Relaxed structures: Mo4CrMn3

Biaxial strain was applied to Mo4CrMn3 in the (001) plane. Positive strain is tensile. The atoms and the rest of the lattice relaxed, so that the only stress is the imposed one.

Mo4CrMn3 (P4/mmm), +1% biaxial strain in the (001) plane, spin-polarized, relaxed in r2SCAN (VASP) (doubtful):
{"group": "P4/mmm", "cell": {"a": 3.064, "c": 12.117}, "sites": [["Cr", "1c", 0.5, 0.5, 0], ["Mn", "1d", 0.5, 0.5, 0.5], ["Mn", "2h", 0.5, 0.5, 0.2484], ["Mo", "2g", 0, 0, 0.1204], ["Mo", "2g", 0, 0, 0.374]]}

Mo4CrMn3 (P4/mmm), +1% biaxial strain in the (001) plane, spin-polarized, relaxed in PBEsol (VASP):
{"group": "P4/mmm", "cell": {"a": 2.993, "c": 11.705}, "sites": [["Cr", "1c", 0.5, 0.5, 0], ["Mn", "1d", 0.5, 0.5, 0.5], ["Mn", "2h", 0.5, 0.5, 0.2528], ["Mo", "2g", 0, 0, 0.1251], ["Mo", "2g", 0, 0, 0.3765]]}

Mo4CrMn3 (P4/mmm), +2% biaxial strain in the (001) plane, spin-polarized, relaxed in r2SCAN (VASP) (doubtful):
{"group": "P4/mmm", "cell": {"a": 3.094, "c": 11.975}, "sites": [["Cr", "1c", 0.5, 0.5, 0], ["Mn", "1d", 0.5, 0.5, 0.5], ["Mn", "2h", 0.5, 0.5, 0.2496], ["Mo", "2g", 0, 0, 0.1209], ["Mo", "2g", 0, 0, 0.3744]]}

Mo4CrMn3 (P4/mmm), +2% biaxial strain in the (001) plane, spin-polarized, relaxed in PBEsol (VASP):
{"group": "P4/mmm", "cell": {"a": 3.023, "c": 11.589}, "sites": [["Cr", "1c", 0.5, 0.5, 0], ["Mn", "1d", 0.5, 0.5, 0.5], ["Mn", "2h", 0.5, 0.5, 0.2528], ["Mo", "2g", 0, 0, 0.126], ["Mo", "2g", 0, 0, 0.3768]]}

Mo4CrMn3 (P4/mmm), +3% biaxial strain in the (001) plane, spin-polarized, relaxed in r2SCAN (VASP) (doubtful):
{"group": "P4/mmm", "cell": {"a": 3.124, "c": 11.847}, "sites": [["Cr", "1c", 0.5, 0.5, 0], ["Mn", "1d", 0.5, 0.5, 0.5], ["Mn", "2h", 0.5, 0.5, 0.2504], ["Mo", "2g", 0, 0, 0.1212], ["Mo", "2g", 0, 0, 0.3746]]}

Mo4CrMn3 (P4/mmm), +3% biaxial strain in the (001) plane, spin-polarized, relaxed in PBEsol (VASP):
{"group": "P4/mmm", "cell": {"a": 3.052, "c": 11.48}, "sites": [["Cr", "1c", 0.5, 0.5, 0], ["Mn", "1d", 0.5, 0.5, 0.5], ["Mn", "2h", 0.5, 0.5, 0.2528], ["Mo", "2g", 0, 0, 0.1265], ["Mo", "2g", 0, 0, 0.3769]]}

Mo4CrMn3 (P4/mmm), +3% biaxial strain in the (001) plane, other dimensions held, spin-polarized, relaxed in r2SCAN (VASP) (doubtful):
{"group": "P4/mmm", "cell": {"a": 3.124, "c": 12.265}, "sites": [["Cr", "1c", 0.5, 0.5, 0], ["Mn", "1d", 0.5, 0.5, 0.5], ["Mn", "2h", 0.5, 0.5, 0.2485], ["Mo", "2g", 0, 0, 0.1194], ["Mo", "2g", 0, 0, 0.3732]]}

Mo4CrMn3 (P4/mmm), +3% biaxial strain in the (001) plane, other dimensions held, spin-polarized, relaxed in PBEsol (VASP):
{"group": "P4/mmm", "cell": {"a": 3.052, "c": 11.832}, "sites": [["Cr", "1c", 0.5, 0.5, 0], ["Mn", "1d", 0.5, 0.5, 0.5], ["Mn", "2h", 0.5, 0.5, 0.2517], ["Mo", "2g", 0, 0, 0.1256], ["Mo", "2g", 0, 0, 0.3764]]}
